Relaxed structures: PbCd2STe2

In PbCd2STe2, every Pb atom was replaced by Mg or Zn. Each began in the structure of PbCd2STe2, and the atoms and the lattice relaxed within its symmetry.

PbCd2STe2 (P3m1), relaxed in PBEsol (VASP):
{"group": "P3m1", "cell": {"a": 4.753, "c": 9.97}, "sites": [["Cd", "1a", 0, 0, 0.3096], ["Cd", "1c", "2/3", "1/3", 0.6778], ["Pb", "1b", "1/3", "2/3", 0.0604], ["S", "1a", 0, 0, 0.0542], ["Te", "1b", "1/3", "2/3", 0.7556], ["Te", "1c", "2/3", "1/3", 0.3924]]}

PbCd2STe2 (P3m1), relaxed in PBEsol+SOC (our DFT code):
{"group": "P3m1", "cell": {"a": 4.751, "c": 9.978}, "sites": [["Cd", "1a", 0, 0, 0.31], ["Cd", "1c", "2/3", "1/3", 0.6772], ["Pb", "1b", "1/3", "2/3", 0.0589], ["S", "1a", 0, 0, 0.0555], ["Te", "1b", "1/3", "2/3", 0.7555], ["Te", "1c", "2/3", "1/3", 0.3928]]}

PbCd2STe2 (P3m1), relaxed in r2SCAN (our DFT code):
{"group": "P3m1", "cell": {"a": 4.801, "c": 10.191}, "sites": [["Cd", "1a", 0, 0, 0.3117], ["Cd", "1c", "2/3", "1/3", 0.6755], ["Pb", "1b", "1/3", "2/3", 0.0541], ["S", "1a", 0, 0, 0.0609], ["Te", "1b", "1/3", "2/3", 0.7536], ["Te", "1c", "2/3", "1/3", 0.3942]]}

PbCd2STe2 (P3m1), relaxed in HSE06 (VASP):
{"group": "P3m1", "cell": {"a": 4.783, "c": 10.512}, "sites": [["Cd", "1a", 0, 0, 0.3159], ["Cd", "1c", "2/3", "1/3", 0.6698], ["Pb", "1b", "1/3", "2/3", 0.043], ["S", "1a", 0, 0, 0.0731], ["Te", "1b", "1/3", "2/3", 0.7499], ["Te", "1c", "2/3", "1/3", 0.3982]]}

PbCd2STe2 (P3m1), relaxed in LDA (CP2K):
{"group": "P3m1", "cell": {"a": 4.702, "c": 9.878}, "sites": [["Cd", "1a", 0, 0, 0.309], ["Cd", "1c", "2/3", "1/3", 0.6784], ["Pb", "1b", "1/3", "2/3", 0.0596], ["S", "1a", 0, 0, 0.052], ["Te", "1b", "1/3", "2/3", 0.7581], ["Te", "1c", "2/3", "1/3", 0.3929]]}

MgCd2STe2 (P3m1), relaxed in PBEsol (VASP):
{"group": "P3m1", "cell": {"a": 4.402, "c": 10.817}, "sites": [["Cd", "1a", 0, 0, 0.3076], ["Cd", "1c", "2/3", "1/3", 0.6673], ["Mg", "1b", "1/3", "2/3", 0.0256], ["S", "1a", 0, 0, 0.0734], ["Te", "1b", "1/3", "2/3", 0.7674], ["Te", "1c", "2/3", "1/3", 0.4087]]}

MgCd2STe2 (P3m1), relaxed in N12 (VASP):
{"group": "P3m1", "cell": {"a": 4.399, "c": 10.841}, "sites": [["Cd", "1a", 0, 0, 0.3075], ["Cd", "1c", "2/3", "1/3", 0.6674], ["Mg", "1b", "1/3", "2/3", 0.0246], ["S", "1a", 0, 0, 0.0737], ["Te", "1b", "1/3", "2/3", 0.7683], ["Te", "1c", "2/3", "1/3", 0.4086]]}

MgCd2STe2 (P3m1), relaxed in PBEsol+SOC (our DFT code):
{"group": "P3m1", "cell": {"a": 4.4, "c": 10.814}, "sites": [["Cd", "1a", 0, 0, 0.3077], ["Cd", "1c", "2/3", "1/3", 0.6671], ["Mg", "1b", "1/3", "2/3", 0.0256], ["S", "1a", 0, 0, 0.074], ["Te", "1b", "1/3", "2/3", 0.7671], ["Te", "1c", "2/3", "1/3", 0.4087]]}

MgCd2STe2 (P3m1), relaxed in r2SCAN (our DFT code):
{"group": "P3m1", "cell": {"a": 4.428, "c": 10.944}, "sites": [["Cd", "1a", 0, 0, 0.3076], ["Cd", "1c", "2/3", "1/3", 0.6671], ["Mg", "1b", "1/3", "2/3", 0.0239], ["S", "1a", 0, 0, 0.0744], ["Te", "1b", "1/3", "2/3", 0.7679], ["Te", "1c", "2/3", "1/3", 0.4091]]}

MgCd2STe2 (P3m1), relaxed in LDA (CP2K):
{"group": "P3m1", "cell": {"a": 4.389, "c": 10.749}, "sites": [["Cd", "1a", 0, 0, 0.3088], ["Cd", "1c", "2/3", "1/3", 0.6672], ["Mg", "1b", "1/3", "2/3", 0.0246], ["S", "1a", 0, 0, 0.0748], ["Te", "1b", "1/3", "2/3", 0.766], ["Te", "1c", "2/3", "1/3", 0.4087]]}

ZnCd2STe2 (P3m1), unstable to distortion according to a learned potential, relaxed in PBEsol (VASP):
{"group": "P3m1", "cell": {"a": 4.316, "c": 10.778}, "sites": [["Cd", "1a", 0, 0, 0.3025], ["Cd", "1c", "2/3", "1/3", 0.669], ["S", "1a", 0, 0, 0.0698], ["Te", "1b", "1/3", "2/3", 0.7769], ["Te", "1c", "2/3", "1/3", 0.412], ["Zn", "1b", "1/3", "2/3", 0.0199]]}

ZnCd2STe2 (P3m1), unstable to distortion according to a learned potential, relaxed in N12 (VASP):
{"group": "P3m1", "cell": {"a": 4.343, "c": 10.76}, "sites": [["Cd", "1a", 0, 0, 0.3042], ["Cd", "1c", "2/3", "1/3", 0.6702], ["S", "1a", 0, 0, 0.0707], ["Te", "1b", "1/3", "2/3", 0.7755], ["Te", "1c", "2/3", "1/3", 0.4118], ["Zn", "1b", "1/3", "2/3", 0.0176]]}

ZnCd2STe2 (P3m1), unstable to distortion according to a learned potential, relaxed in PBEsol+SOC (our DFT code):
{"group": "P3m1", "cell": {"a": 4.311, "c": 10.779}, "sites": [["Cd", "1a", 0, 0, 0.3023], ["Cd", "1c", "2/3", "1/3", 0.6688], ["S", "1a", 0, 0, 0.0701], ["Te", "1b", "1/3", "2/3", 0.7768], ["Te", "1c", "2/3", "1/3", 0.4121], ["Zn", "1b", "1/3", "2/3", 0.0199]]}

ZnCd2STe2 (P3m1), unstable to distortion according to a learned potential, relaxed in r2SCAN (our DFT code):
{"group": "P3m1", "cell": {"a": 4.358, "c": 10.858}, "sites": [["Cd", "1a", 0, 0, 0.3034], ["Cd", "1c", "2/3", "1/3", 0.6694], ["S", "1a", 0, 0, 0.0705], ["Te", "1b", "1/3", "2/3", 0.7766], ["Te", "1c", "2/3", "1/3", 0.4121], ["Zn", "1b", "1/3", "2/3", 0.018]]}

ZnCd2STe2 (P3m1), unstable to distortion according to a learned potential, relaxed in HSE06 (our DFT code):
{"group": "P3m1", "cell": {"a": 4.374, "c": 10.851}, "sites": [["Cd", "1a", 0, 0, 0.305], ["Cd", "1c", "2/3", "1/3", 0.6695], ["S", "1a", 0, 0, 0.0714], ["Te", "1b", "1/3", "2/3", 0.7751], ["Te", "1c", "2/3", "1/3", 0.4118], ["Zn", "1b", "1/3", "2/3", 0.0173]]}

ZnCd2STe2 (P3m1), unstable to distortion according to a learned potential, relaxed in LDA (CP2K):
{"group": "P3m1", "cell": {"a": 4.283, "c": 10.706}, "sites": [["Cd", "1a", 0, 0, 0.3021], ["Cd", "1c", "2/3", "1/3", 0.6691], ["S", "1a", 0, 0, 0.0689], ["Te", "1b", "1/3", "2/3", 0.7775], ["Te", "1c", "2/3", "1/3", 0.4118], ["Zn", "1b", "1/3", "2/3", 0.0206]]}
